Relaxed structures: SnO2

Films of SnO2 with (010) faces were cut to different thicknesses. Each has the bulk's composition, and bare surfaces. The in-plane lattice was held at the bulk's, and all atoms relaxed.

The (010) surface of SnO2 (Pbca), 4.8 Å film, relaxed in PBEsol:
12
Lattice="5.7562 0 0 0 5.4959 0 0 0 17.5401" pbc="T T F"
O 2.017 2.613 6.662
O 0.861 5.361 6.662
Sn 2.08 0.97 7.739
Sn 0.798 3.718 7.739
O 3.949 0.663 8.391
O 4.685 3.411 8.391
O 1.071 2.085 9.149
O 1.807 4.833 9.149
Sn 4.958 1.778 9.801
Sn 3.677 4.526 9.801
O 4.895 0.135 10.878
O 3.739 2.883 10.878

The (010) surface of SnO2 (Pbca), 9.7 Å film, relaxed in PBEsol:
24
Lattice="5.7562 0 0 0 5.4959 0 0 0 22.3683" pbc="T T F"
O 2.046 2.429 6.497
O 0.832 5.177 6.497
Sn 2.095 0.794 7.592
Sn 0.783 3.542 7.592
O 3.795 0.929 8.789
O 0.895 1.849 8.809
O 4.839 3.677 8.789
O 1.983 4.597 8.809
Sn 5.079 2.027 10.023
Sn 3.555 4.775 10.023
O 5.121 0.216 10.994
O 3.513 2.964 10.994
O 2.243 0.216 11.374
O 0.635 2.964 11.374
Sn 2.201 2.027 12.346
Sn 0.677 4.775 12.346
O 0.917 0.929 13.579
O 3.773 1.849 13.559
O 1.961 3.677 13.579
O 4.861 4.597 13.559
Sn 4.973 0.794 14.777
Sn 3.661 3.542 14.777
O 4.924 2.429 15.872
O 3.71 5.177 15.872

The (010) surface of SnO2 (Pbca), 14.5 Å film, relaxed in PBEsol:
36
Lattice="5.7562 0 0 0 5.4959 0 0 0 27.1965" pbc="T T F"
O 2.046 2.381 6.491
O 0.832 5.129 6.491
Sn 2.102 0.744 7.584
Sn 0.776 3.491 7.584
O 3.792 0.889 8.801
O 0.888 1.791 8.792
O 4.842 3.637 8.801
O 1.99 4.539 8.792
Sn 5.097 1.983 10.029
Sn 3.537 4.731 10.029
O 5.083 0.173 11.023
O 3.551 2.921 11.023
O 2.222 0.179 11.357
O 0.656 2.927 11.357
Sn 2.257 1.979 12.348
Sn 0.621 4.727 12.348
O 0.896 0.934 13.483
O 1.982 3.682 13.483
O 3.775 1.814 13.713
O 4.86 4.562 13.713
Sn 5.135 0.769 14.849
Sn 3.499 3.517 14.849
O 5.1 2.569 15.84
O 3.534 5.317 15.84
O 2.205 2.575 16.174
O 0.673 5.323 16.174
Sn 2.219 0.765 17.168
Sn 0.659 3.513 17.168
O 3.766 0.957 18.405
O 0.914 1.859 18.395
O 4.869 3.705 18.405
O 1.964 4.607 18.395
Sn 4.98 2.004 19.612
Sn 3.654 4.752 19.612
O 4.924 0.367 20.705
O 3.711 3.115 20.705
